Relaxed structures: In2Ga2S5Se

In In2Ga2S5Se, every In atom was replaced by Al or Sb. Each began in the structure of In2Ga2S5Se, and the atoms and the lattice relaxed within its symmetry.

In2Ga2S5Se (C2), relaxed in PBEsol (VASP):
{"group": "C2", "cell": {"a": 11.156, "b": 6.405, "c": 6.88, "beta": 123.54}, "sites": [["Ga", "4c", 0.1019, 0.2466, 0.818], ["In", "4c", 0.1113, 0.757, 0.3113], ["S", "2a", 0, 0.4317, 0], ["S", "4c", 0.1402, 0.1069, 0.5014], ["S", "4c", 0.1577, 0.905, 0.9961], ["Se", "2b", 0, 0.5373, 0.5]]}

In2Ga2S5Se (C2), relaxed in SCAN (VASP):
{"group": "C2", "cell": {"a": 11.17, "b": 6.431, "c": 6.895, "beta": 123.37}, "sites": [["Ga", "4c", 0.1014, 0.2456, 0.8172], ["In", "4c", 0.111, 0.7575, 0.3112], ["S", "2a", 0, 0.4301, 0], ["S", "4c", 0.1413, 0.1066, 0.5006], ["S", "4c", 0.1582, 0.9056, 0.9966], ["Se", "2b", 0, 0.539, 0.5]]}

In2Ga2S5Se (C2), relaxed in vdW-DF-cx (SIESTA):
{"group": "C2", "cell": {"a": 11.284, "b": 6.495, "c": 6.951, "beta": 123.7}, "sites": [["Ga", "4c", 0.1024, 0.2465, 0.8203], ["In", "4c", 0.112, 0.7573, 0.3133], ["S", "2a", 0, 0.4334, 0], ["S", "4c", 0.1402, 0.1063, 0.5021], ["S", "4c", 0.157, 0.9039, 0.9963], ["Se", "2b", 0, 0.5385, 0.5]]}

Al2Ga2S5Se (C2), relaxed in PBEsol (VASP):
{"group": "C2", "cell": {"a": 10.682, "b": 6.108, "c": 6.654, "beta": 123.73}, "sites": [["Al", "4c", 0.1073, 0.7563, 0.2974], ["Ga", "4c", 0.0986, 0.2478, 0.8085], ["S", "2a", 0, 0.4514, 0], ["S", "4c", 0.1485, 0.8966, 0.9965], ["S", "4c", 0.1534, 0.0933, 0.5007], ["Se", "2b", 0, 0.5607, 0.5]]}

Al2Ga2S5Se (C2), relaxed in mBEEF (VASP):
{"group": "C2", "cell": {"a": 10.757, "b": 6.103, "c": 6.663, "beta": 123.73}, "sites": [["Al", "4c", 0.1087, 0.7547, 0.2991], ["Ga", "4c", 0.1016, 0.2509, 0.8129], ["S", "2a", 0, 0.4525, 0], ["S", "4c", 0.1474, 0.8966, 0.9951], ["S", "4c", 0.1538, 0.0923, 0.4985], ["Se", "2b", 0, 0.5584, 0.5]]}

Al2Ga2S5Se (C2), relaxed in SCAN (VASP):
{"group": "C2", "cell": {"a": 10.699, "b": 6.116, "c": 6.662, "beta": 123.65}, "sites": [["Al", "4c", 0.107, 0.756, 0.2973], ["Ga", "4c", 0.0992, 0.248, 0.8082], ["S", "2a", 0, 0.4506, 0], ["S", "4c", 0.1485, 0.8973, 0.9968], ["S", "4c", 0.1542, 0.093, 0.4999], ["Se", "2b", 0, 0.5609, 0.5]]}

Sb2Ga2S5Se (C2), relaxed in PBEsol (VASP):
{"group": "C2", "cell": {"a": 10.852, "b": 6.417, "c": 8.634, "beta": 126.09}, "sites": [["Ga", "4c", 0.1946, 0.7845, 0.0818], ["S", "2a", 0, 0.5747, 0], ["S", "4c", 0.1389, 0.1201, 0.9606], ["S", "4c", 0.1872, 0.3641, 0.6001], ["Sb", "4c", 0.2311, 0.2354, 0.3219], ["Se", "2b", 0, 0.9171, 0.5]]}

Sb2Ga2S5Se (C2), relaxed in SCAN (VASP):
{"group": "C2", "cell": {"a": 11.016, "b": 6.521, "c": 8.679, "beta": 125.17}, "sites": [["Ga", "4c", 0.1919, 0.7877, 0.0803], ["S", "2a", 0, 0.5864, 0], ["S", "4c", 0.1467, 0.1212, 0.9658], ["S", "4c", 0.1893, 0.3661, 0.6056], ["Sb", "4c", 0.2379, 0.2298, 0.3226], ["Se", "2b", 0, 0.9042, 0.5]]}

Sb2Ga2S5Se (C2), relaxed in vdW-DF-cx (SIESTA):
{"group": "C2", "cell": {"a": 10.994, "b": 6.52, "c": 8.679, "beta": 126.68}, "sites": [["Ga", "4c", 0.1944, 0.7844, 0.0806], ["S", "2a", 0, 0.5721, 0], ["S", "4c", 0.1351, 0.1189, 0.9551], ["S", "4c", 0.1831, 0.3656, 0.5956], ["Sb", "4c", 0.2298, 0.2357, 0.3224], ["Se", "2b", 0, 0.9188, 0.5]]}
